Relaxed structures: SrNbO3

In SrNbO3, a fraction x of the Sr atoms was replaced by Ba. Every composition used one cell of 10 atoms with 2 of these sites, and the atoms and the lattice relaxed.

BaSrNb2O6 (P4/mmm), relaxed in LDA (VASP):
{"group": "P4/mmm", "cell": {"a": 5.685, "c": 4.008}, "sites": [["Ba", "1a", 0, 0, 0], ["Nb", "2e", 0, 0.5, 0.5], ["O", "2f", 0, 0.5, 0], ["O", "4k", 0.2537, 0.2537, 0.5], ["Sr", "1c", 0.5, 0.5, 0]]}

BaNbO3 (Pm-3m), relaxed in LDA (VASP):
{"group": "Pm-3m", "cell": {"a": 4.043}, "sites": [["Ba", "1b", 0.5, 0.5, 0.5], ["Nb", "1a", 0, 0, 0], ["O", "3d", 0, 0, 0.5]]}
